Triclinic Na2VMo2O8 from first principles

The starting structure is that of Li2FeW2O8 (P-1), with Fe replaced by V, Li replaced by Na, and W replaced by Mo.

VASP relaxed the atoms and the lattice in PBE+U, with PBE PAW potentials (O, Na_pv, V_pv, Mo_pv), a 520 eV cutoff, Gaussian smearing of 0.05 eV, U = 3.25 eV on V d, U = 4.38 eV on Mo d and 5×5×4 k-points along the computed cell's own vectors. r2SCAN was run once at that geometry, with no U, from the same starting spins. The spins are collinear and spin–orbit coupling is left out, so no moment has an orbital part. An atom's moment is the part within a sphere round it, so the atoms' moments needn't add up to the cell's. In a test, such moments on V to Ni lay typically 0.2 to 0.4 μB from measured ordered moments. In a test, a search of spin orders like the one below ended with antiparallel spins for three in four known antiferromagnets, and with parallel ones for seven in eight ferromagnets.

Computing times, on virtual CPUs of a shared Intel Xeon server
Method | k-points | Work | Runs | Total CPU time
PBE+U (VASP) | 5×5×4 | 1 cell of 13 atoms, relaxed | 7 | 3.7 h
r2SCAN (VASP) | 5×5×4 | 1 cell of 13 atoms, fixed geometry | 1 | 32 min
A total includes any relaxation, mostly from another method's geometry, and further runs for band edges, spin states, other properties or references, whose cells and meshes can differ.

The PBE+U formation energy is against the pure elements, each relaxed by the same method but with no U on V or Mo. It includes the fitted corrections of Wang et al. (2021) that the Materials Project uses: −0.687 eV for each O, −1.700 eV for each V and −3.202 eV for each Mo. In a test on known compounds, such values lay typically 0.05 eV per atom from measured enthalpies, and over 0.18 in one case of ten. It doesn't show whether the crystal is stable against other compounds.

The crystal is triclinic, P-1 (No. 2), with a = 5.184 Å, b = 5.903 Å, c = 6.266 Å, α = 109.6°, β = 93.2°, γ = 115.6°. These and the sites are of the conventional cell, and the computed one has 13 atoms.

Element | Site | Position | Spin moment in PBE+U (μB) | Spin moment in r2SCAN (μB)
O | 2i | 0.5568, 0.2160, 0.4641 | 0.00 | 0.01
O | 2i | 0.4626, 0.7456, 0.1109 | −0.02 | −0.02
O | 2i | 0.0411, 0.2087, 0.6679 | −0.01 | 0.00
O | 2i | 0.9616, 0.2380, 0.1988 | −0.02 | −0.01
Na | 2i | 0.4613, 0.4085, 0.2443 | 0.00 | 0.00
V | 1c | 0, 1/2, 0 | 2.62 | 2.48
Mo | 2i | 0.7602, 0.0385, 0.3491 | 0.12 | 0.14

Net spin moment of the 13-atom cell: PBE+U gives 3.00 μB, r2SCAN gives 2.99 μB
Formation energy: PBE+U gives −2.128 eV/atom
Volume: PBE+U gives 12.17 Å³ per atom

In PBE+U the state given has parallel spins, and a gap at the computed k-points. Its spins started with sizes of 3 μB on V and 1 μB on Mo. The crystal was first relaxed from a start with parallel spins, and two other patterns of signs were then tried at that geometry. The first state is the one given. The nearest other had antiparallel spins that cancel, and lay within 1 meV per atom of V of it, above or below. So small a difference leaves the true order open. The relaxation kept the symmetry of the atoms and their starting spins. Any distortions of under 0.02 Å were then averaged out.